Relaxed structures: NdScGe

Films of NdScGe were cut with (001) or (100) faces. Each has the bulk's composition, and bare surfaces. The in-plane lattice was held at the bulk's, and all atoms relaxed.

NdScGe (I4/mmm), spin-polarized, relaxed in PBEsol (our DFT code):
{"group": "I4/mmm", "cell": {"a": 4.245, "c": 15.831}, "sites": [["Ge", "4e", 0, 0, 0.3782], ["Nd", "4e", 0, 0, 0.1794], ["Sc", "4c", 0, 0.5, 0]]}

NdScGe (I4/mmm), spin-polarized, relaxed in r2SCAN (VASP):
{"group": "I4/mmm", "cell": {"a": 4.311, "c": 16.1}, "sites": [["Ge", "4e", 0, 0, 0.3797], ["Nd", "4e", 0, 0, 0.1792], ["Sc", "4c", 0, 0.5, 0]]}

The (001) surface of NdScGe (I4/mmm), 7.9 Å film, spin-polarized, relaxed in PBEsol (our DFT code):
6
Lattice="4.2443 0 0 0 4.2443 0 0 0 18.5871" pbc="T T F"
Nd 2.122 2.122 6.557
Ge 0 0 7.349
Sc 2.122 0 9.294
Sc 0 2.122 9.294
Ge 0 0 11.238
Nd 2.122 2.122 12.03

The (001) surface of NdScGe (I4/mmm), 7.9 Å film, spin-polarized, relaxed in r2SCAN (our DFT code):
6
Lattice="4.3243 0 0 0 4.3243 0 0 0 18.5871" pbc="T T F"
Nd 2.162 2.162 6.554
Ge 0 0 7.337
Sc 2.162 0 9.294
Sc 0 2.162 9.294
Ge 0 0 11.25
Nd 2.162 2.162 12.033
